Relaxed structures: Cs2GeI4

One point defect at a time was put into Cs2GeI4: I-on-Ge antisite; I vacancy (next to 2 Ge); I vacancy (next to 1 Ge). The perfect cell has 35 atoms. Its lattice was held, and the atoms relaxed.

Cs2GeI4 (I4/mmm), relaxed in r2SCAN:
{"group": "I4/mmm", "cell": {"a": 5.89, "c": 19.254}, "sites": [["Cs", "4e", 0, 0, 0.3593], ["Ge", "2a", 0, 0, 0], ["I", "4c", 0, 0.5, 0], ["I", "4e", 0, 0, 0.158]]}

A neutral I-on-Ge antisite in Cs2GeI4 (I4/mmm), 35-atom cell, spin-polarized, relaxed in r2SCAN:
{"group": "I4/m", "cell": {"a": 13.17, "c": 19.254}, "sites": [["Cs", "4e", 0, 0, 0.3646], ["Cs", "16i", 0.1009, 0.2982, 0.1416], ["Ge", "8h", 0.0972, 0.2984, 0.5], ["I", "2a", 0, 0, 0], ["I", "4c", 0, 0.5, 0], ["I", "4e", 0, 0, 0.174], ["I", "8h", 0.1069, 0.7781, 0], ["I", "8h", 0.107, 0.8053, 0.5], ["I", "16i", 0.0923, 0.2991, 0.3425]]}

A neutral I-on-Ge antisite in Cs2GeI4 (I4/mmm), 35-atom cell, spin-polarized, relaxed in PBEsol:
{"group": "I4/m", "cell": {"a": 12.957, "c": 18.86}, "sites": [["Cs", "4e", 0, 0, 0.3659], ["Cs", "16i", 0.101, 0.2995, 0.1414], ["Ge", "8h", 0.0965, 0.2988, 0.5], ["I", "2a", 0, 0, 0], ["I", "4c", 0, 0.5, 0], ["I", "4e", 0, 0, 0.1746], ["I", "8h", 0.1048, 0.8033, 0.5], ["I", "8h", 0.1052, 0.7826, 0], ["I", "16i", 0.0934, 0.2993, 0.3419]]}

A neutral I vacancy (next to 2 Ge) in Cs2GeI4 (I4/mmm), 35-atom cell, spin-polarized, relaxed in r2SCAN:
{"group": "C2/m", "cell": {"a": 18.625, "b": 19.254, "c": 13.17, "beta": 135.0}, "sites": [["Cs", "4g", 0, 0.1391, 0], ["Cs", "8j", 0.1022, 0.3594, 0.4004], ["Cs", "8j", 0.2077, 0.1437, 0.8131], ["Ge", "2b", 0, 0.5, 0], ["Ge", "4i", 0.0999, 0, 0.4009], ["Ge", "4i", 0.197, 0.5, 0.7988], ["I", "2d", 0, 0.5, 0.5], ["I", "4g", 0, 0.3409, 0], ["I", "4i", 0.0951, 0.5, 0.8894], ["I", "4i", 0.1036, 0, 0.8963], ["I", "4i", 0.1939, 0, 0.3072], ["I", "4i", 0.2057, 0.5, 0.2951], ["I", "8j", 0.0937, 0.158, 0.4066], ["I", "8j", 0.2009, 0.342, 0.7977]]}

A neutral I vacancy (next to 2 Ge) in Cs2GeI4 (I4/mmm), 35-atom cell, spin-polarized, relaxed in PBEsol:
{"group": "C2/m", "cell": {"a": 18.324, "b": 18.86, "c": 12.957, "beta": 135.0}, "sites": [["Cs", "4g", 0, 0.1388, 0], ["Cs", "8j", 0.1018, 0.36, 0.4003], ["Cs", "8j", 0.2085, 0.1432, 0.8142], ["Ge", "2b", 0, 0.5, 0], ["Ge", "4i", 0.0993, 0, 0.4012], ["Ge", "4i", 0.1989, 0.5, 0.7984], ["I", "2d", 0, 0.5, 0.5], ["I", "4g", 0, 0.3405, 0], ["I", "4i", 0.0952, 0.5, 0.8901], ["I", "4i", 0.1033, 0, 0.8965], ["I", "4i", 0.1949, 0, 0.3052], ["I", "4i", 0.2053, 0.5, 0.2957], ["I", "8j", 0.0931, 0.1583, 0.407], ["I", "8j", 0.2016, 0.3415, 0.798]]}

A neutral I vacancy (next to 1 Ge) in Cs2GeI4 (I4/mmm), 35-atom cell, relaxed in r2SCAN:
{"group": "I4", "cell": {"a": 13.17, "c": 19.254}, "sites": [["Cs", "2a", 0, 0, 0.1668], ["Cs", "2a", 0, 0, 0.4358], ["Cs", "8c", 0.1016, 0.3043, 0.662], ["Cs", "8c", 0.1062, 0.3186, 0.9393], ["Ge", "2a", 0, 0, 0.7812], ["Ge", "8c", 0.1021, 0.2997, 0.3002], ["I", "2a", 0, 0, 0.6381], ["I", "4b", 0, 0.5, 0.2985], ["I", "8c", 0.0985, 0.8001, 0.2998], ["I", "8c", 0.0993, 0.8025, 0.804], ["I", "8c", 0.1033, 0.2978, 0.1405], ["I", "8c", 0.1036, 0.2988, 0.46]]}

A neutral I vacancy (next to 1 Ge) in Cs2GeI4 (I4/mmm), 35-atom cell, relaxed in PBEsol:
{"group": "I4", "cell": {"a": 12.957, "c": 18.86}, "sites": [["Cs", "2a", 0, 0, 0.167], ["Cs", "2a", 0, 0, 0.4349], ["Cs", "8c", 0.1015, 0.3035, 0.6624], ["Cs", "8c", 0.1069, 0.3198, 0.9392], ["Ge", "2a", 0, 0, 0.782], ["Ge", "8c", 0.1021, 0.2998, 0.3001], ["I", "2a", 0, 0, 0.6365], ["I", "4b", 0, 0.5, 0.2982], ["I", "8c", 0.0984, 0.8002, 0.2994], ["I", "8c", 0.0993, 0.8025, 0.8047], ["I", "8c", 0.1036, 0.2987, 0.4602], ["I", "8c", 0.1038, 0.2979, 0.1403]]}
